Relaxed structures: TiNbCN

In TiNbCN, one Ti atom in 7 was replaced by Mn, Zr or Hf. All runs used one cell of 28 atoms, in which the atoms and the lattice relaxed.

Mn substituting for Ti in TiNbCN (R3m), 1 in 7, spin-polarized, relaxed in PBEsol:
{"group": "R3", "cell": {"a": 8.091, "c": 15.033}, "sites": [["C", "3a", 0, 0, 0.6115], ["C", "9b", 0.0479, 0.8104, 0.2785], ["C", "9b", 0.1432, 0.4289, 0.611], ["Mn", "3a", 0, 0, 0.3337], ["N", "3a", 0, 0, 0.105], ["N", "9b", 0.0493, 0.8102, 0.772], ["N", "9b", 0.1431, 0.4324, 0.1054], ["Nb", "3a", 0, 0, 0.86], ["Nb", "9b", 0.049, 0.8128, 0.5254], ["Nb", "9b", 0.145, 0.4303, 0.8605], ["Ti", "9b", 0.0493, 0.8103, 0.0225], ["Ti", "9b", 0.1432, 0.4299, 0.3547]]}

Zr substituting for Ti in TiNbCN (R3m), 1 in 7, relaxed in PBEsol:
{"group": "R3", "cell": {"a": 8.146, "c": 15.214}, "sites": [["C", "3a", 0, 0, 0.6101], ["C", "9b", 0.0495, 0.8051, 0.2751], ["C", "9b", 0.1422, 0.429, 0.6104], ["N", "3a", 0, 0, 0.1047], ["N", "9b", 0.0467, 0.809, 0.7711], ["N", "9b", 0.137, 0.4192, 0.1062], ["Nb", "3a", 0, 0, 0.8592], ["Nb", "9b", 0.0502, 0.8106, 0.5269], ["Nb", "9b", 0.1413, 0.4264, 0.8588], ["Ti", "9b", 0.0445, 0.8101, 0.0202], ["Ti", "9b", 0.1447, 0.4324, 0.3539], ["Zr", "3a", 0, 0, 0.3584]]}

Hf substituting for Ti in TiNbCN (R3m), 1 in 7, relaxed in PBEsol:
{"group": "R3", "cell": {"a": 8.137, "c": 15.205}, "sites": [["C", "3a", 0, 0, 0.3899], ["C", "9b", 0.0467, 0.2378, 0.0562], ["C", "9b", 0.1394, 0.7157, 0.3912], ["Hf", "3a", 0, 0, 0.6418], ["N", "3a", 0, 0, 0.8953], ["N", "9b", 0.0506, 0.2449, 0.561], ["N", "9b", 0.1424, 0.7135, 0.8955], ["Nb", "3a", 0, 0, 0.1408], ["Nb", "9b", 0.0481, 0.2405, 0.808], ["Nb", "9b", 0.1434, 0.7165, 0.1396], ["Ti", "9b", 0.0459, 0.2345, 0.3127], ["Ti", "9b", 0.1435, 0.7113, 0.6466]]}
